Relaxed structures: CdF2

Films of CdF2 with (111) faces were cut to different thicknesses. Each has the bulk's composition, and bare surfaces. The in-plane lattice was held at the bulk's, and all atoms relaxed.

The (111) surface of CdF2 (Fm-3m), 19.0 Å film, relaxed in PBE:
18
Lattice="3.876 0 0 -1.938 3.3567 0 0 0 30.4062" pbc="T T F"
F 0 0 6.489
Cd 1.938 1.119 7.29
F 0 2.238 8.078
F 1.938 1.119 9.665
Cd 0 2.238 10.455
F 0 0 11.247
F 0 2.238 12.829
Cd 0 0 13.621
F 1.938 1.119 14.412
F 0 0 15.994
Cd 1.938 1.119 16.786
F 0 2.238 17.577
F 1.938 1.119 19.16
Cd 0 2.238 19.951
F 0 0 20.741
F 0 2.238 22.328
Cd 0 0 23.116
F 1.938 1.119 23.917
